Trigonal Cu2NBr from first principles

Cu2NBr was derived from Co2NCl (P3m1; itself made from ZnO by substitution) by replacing Cl by Br, then replacing Co by Ni, then replacing Ni by Cu.

We optimised the atoms and lattice with plane-wave PBE in VASP, keeping the symmetry.

Computing times, on virtual CPUs of a shared server
Method | k-points | One run
PBE (VASP) | 12×12×6 | 2.3 min on 1 CPU
One run is the wall time to compute the 4-atom cell from scratch, at fixed geometry with those k-points, plus any analysis of its bands, orbitals and charges, which differs between methods.

A machine-learned potential finds that this structure, once disturbed, distorts and gains at least 35 meV per atom. The density of states is a broadened average over interpolated bands, and can be 20% or more from the value at the Fermi level itself. The formation energy's elemental references include the Br2 molecule. The Fermi velocity is from interpolated bands, which at times puts it 10 to 20% too low. The spins were started parallel, and another order may lie lower.

The crystal is trigonal (P3m1). Its primitive cell in POSCAR format:
Cu2NBr
1.0
3.3612 0 0
-1.6806 2.9109 0
0 0 6.8193
N Br Cu
1 1 2
Direct
0.6667 0.3333 0.3791
0 0 0.8682
0 0 0.4089
0.6667 0.3333 0.1044

Property | PBE
Formation energy (eV/atom) | 0.425
Spin moment per atom (μB) | 0.18
Volume per atom (Å³) | 16.68
Density of states at E_F (states/eV per atom) | 1.02
Mean Fermi velocity (10⁵ m/s) | 2.1

It has no band gap in PBE. The machine-learned potential MACE-MPA-0 has no result, as it relaxes the parent to another structure.

In PBE it is unstable against its elements.